Relaxed structures: GaAl5N4P2

One point defect at a time was put into GaAl5N4P2: P-on-N antisite (site 2 of 4); Al vacancy (site 1 of 5); Al-on-P antisite (next to 4 Al). The perfect cell has 36 atoms. Its lattice was held, and the atoms relaxed.

A neutral P-on-N antisite (site 2 of 4) in GaAl5N4P2 (P3m1), 36-atom cell, relaxed in r2SCAN:
{"group": "P31m", "cell": {"a": 5.788, "c": 16.523}, "sites": [["Al", "1a", 0, 0, 0.1506], ["Al", "1a", 0, 0, 0.4851], ["Al", "2b", "1/3", "2/3", 0.1433], ["Al", "2b", "1/3", "2/3", 0.4984], ["Al", "3c", 0, 0.6115, 0.6521], ["Al", "3c", 0, 0.6546, 0.3514], ["Al", "3c", 0, 0.6716, 0.0037], ["Ga", "1a", 0, 0, 0.8494], ["Ga", "2b", "1/3", "2/3", 0.8608], ["N", "1a", 0, 0, 0.9698], ["N", "2b", "1/3", "2/3", 0.6143], ["N", "2b", "1/3", "2/3", 0.9784], ["N", "3c", 0, 0.6562, 0.4655], ["N", "3c", 0, 0.6716, 0.1169], ["P", "1a", 0, 0, 0.2947], ["P", "1a", 0, 0, 0.6237], ["P", "2b", "1/3", "2/3", 0.2837], ["P", "3c", 0, 0.6549, 0.7935]]}

A neutral P-on-N antisite (site 2 of 4) in GaAl5N4P2 (P3m1), 36-atom cell, relaxed in PBEsol:
{"group": "P31m", "cell": {"a": 5.775, "c": 16.579}, "sites": [["Al", "1a", 0, 0, 0.5142], ["Al", "1a", 0, 0, 0.8493], ["Al", "2b", "1/3", "2/3", 0.5016], ["Al", "2b", "1/3", "2/3", 0.8577], ["Al", "3c", 0, 0.3278, 0.9967], ["Al", "3c", 0, 0.3465, 0.648], ["Al", "3c", 0, 0.3908, 0.3477], ["Ga", "1a", 0, 0, 0.151], ["Ga", "2b", "1/3", "2/3", 0.1384], ["N", "1a", 0, 0, 0.0309], ["N", "2b", "1/3", "2/3", 0.0212], ["N", "2b", "1/3", "2/3", 0.3861], ["N", "3c", 0, 0.3279, 0.8832], ["N", "3c", 0, 0.3434, 0.534], ["P", "1a", 0, 0, 0.3751], ["P", "1a", 0, 0, 0.7053], ["P", "2b", "1/3", "2/3", 0.7174], ["P", "3c", 0, 0.3463, 0.2069]]}

A neutral Al vacancy (site 1 of 5) in GaAl5N4P2 (P3m1), 36-atom cell, spin-polarized, relaxed in r2SCAN:
{"group": "P31m", "cell": {"a": 5.788, "c": 16.523}, "sites": [["Al", "1a", 0, 0, 0.5023], ["Al", "2b", "1/3", "2/3", 0.1471], ["Al", "2b", "1/3", "2/3", 0.5002], ["Al", "3c", 0, 0.6589, 0.0076], ["Al", "3c", 0, 0.6673, 0.6425], ["Al", "3c", 0, 0.6866, 0.3586], ["Ga", "1a", 0, 0, 0.8614], ["Ga", "2b", "1/3", "2/3", 0.854], ["N", "1a", 0, 0, 0.6154], ["N", "1a", 0, 0, 0.9771], ["N", "2b", "1/3", "2/3", 0.6146], ["N", "2b", "1/3", "2/3", 0.9676], ["N", "3c", 0, 0.5792, 0.1139], ["N", "3c", 0, 0.6692, 0.4734], ["P", "1a", 0, 0, 0.2758], ["P", "2b", "1/3", "2/3", 0.2944], ["P", "3c", 0, 0.6728, 0.7859]]}

A neutral Al vacancy (site 1 of 5) in GaAl5N4P2 (P3m1), 36-atom cell, spin-polarized, relaxed in PBEsol:
{"group": "P31m", "cell": {"a": 5.775, "c": 16.579}, "sites": [["Al", "1a", 0, 0, 0.4975], ["Al", "2b", "1/3", "2/3", 0.5007], ["Al", "2b", "1/3", "2/3", 0.8528], ["Al", "3c", 0, 0.3101, 0.6415], ["Al", "3c", 0, 0.3331, 0.3584], ["Al", "3c", 0, 0.34, 0.9915], ["Ga", "1a", 0, 0, 0.1379], ["Ga", "2b", "1/3", "2/3", 0.145], ["N", "1a", 0, 0, 0.0229], ["N", "1a", 0, 0, 0.3844], ["N", "2b", "1/3", "2/3", 0.0319], ["N", "2b", "1/3", "2/3", 0.3858], ["N", "3c", 0, 0.3301, 0.5263], ["N", "3c", 0, 0.4161, 0.8853], ["P", "1a", 0, 0, 0.7273], ["P", "2b", "1/3", "2/3", 0.7056], ["P", "3c", 0, 0.327, 0.2148]]}

A neutral Al-on-P antisite (next to 4 Al) in GaAl5N4P2 (P3m1), 36-atom cell, relaxed in r2SCAN:
36
Lattice="5.0122 -2.8938 0 0 -5.7876 0 0 0 -16.5227" pbc="T T T"
N 3.314 -7.619 -14.698
N 5.006 -4.828 -14.709
N 1.687 -4.725 -14.698
Al 5.006 -8.593 -14.316
Al 3.325 -5.711 -14.21
Al 1.676 -2.817 -14.21
Al 5.007 -3.594 -11.974
P 3.216 -5.384 -11.803
P 1.787 -2.492 -11.804
Al 3.689 -7.55 -10.531
Al 1.314 -4.657 -10.53
Al 5.008 -5.366 -10.244
N 1.707 -4.895 -8.657
N 3.295 -2 -8.659
N 5.007 -4.889 -8.45
Al 5.007 -2.935 -8.196
Al 3.289 -5.887 -8.119
Al 1.713 -2.993 -8.12
N 3.305 -5.858 -6.258
N 1.697 -2.964 -6.259
N 5.007 -2.911 -6.308
Al 5.007 -4.865 -5.939
Al 1.655 -4.879 -5.802
Al 3.347 -1.985 -5.801
P 5.007 -4.792 -3.553
P 3.352 -7.707 -3.466
P 1.65 -4.813 -3.466
Ga 3.355 -5.75 -2.473
Ga 1.646 -2.856 -2.473
Ga 5.007 -2.898 -2.417
N 3.336 -5.733 -0.517
N 1.665 -2.839 -0.517
N 5.007 -8.64 -0.448
Al 3.319 -7.647 -0.055
Al 1.682 -4.754 -0.055
Al 5.007 -4.803 -0.046

A neutral Al-on-P antisite (next to 4 Al) in GaAl5N4P2 (P3m1), 36-atom cell, relaxed in PBEsol:
36
Lattice="5.0013 -2.8875 0 0 -5.775 0 0 0 -16.5793" pbc="T T T"
N 3.31 -7.601 -14.75
N 4.996 -4.809 -14.752
N 1.68 -4.713 -14.751
Al 4.996 -8.573 -14.37
Al 3.314 -5.697 -14.253
Al 1.677 -2.81 -14.252
Al 4.998 -3.582 -12.021
P 3.204 -5.394 -11.849
P 1.787 -2.508 -11.846
Al 3.675 -7.537 -10.57
Al 1.316 -4.649 -10.572
Al 4.995 -5.332 -10.261
N 1.702 -4.891 -8.689
N 3.289 -2.005 -8.687
N 4.997 -4.878 -8.444
Al 4.996 -2.921 -8.223
Al 3.277 -5.885 -8.15
Al 1.714 -2.997 -8.149
N 3.294 -5.85 -6.277
N 1.697 -2.963 -6.276
N 4.996 -2.9 -6.326
Al 4.996 -4.857 -5.998
Al 1.652 -4.871 -5.822
Al 3.339 -1.984 -5.823
P 4.996 -4.772 -3.596
P 3.347 -7.684 -3.48
P 1.644 -4.797 -3.48
Ga 3.356 -5.729 -2.474
Ga 1.635 -2.841 -2.474
Ga 4.996 -2.9 -2.414
N 3.331 -5.715 -0.519
N 1.66 -2.827 -0.519
N 4.996 -8.62 -0.447
Al 3.312 -7.627 -0.059
Al 1.678 -4.739 -0.059
Al 4.996 -4.79 -0.042
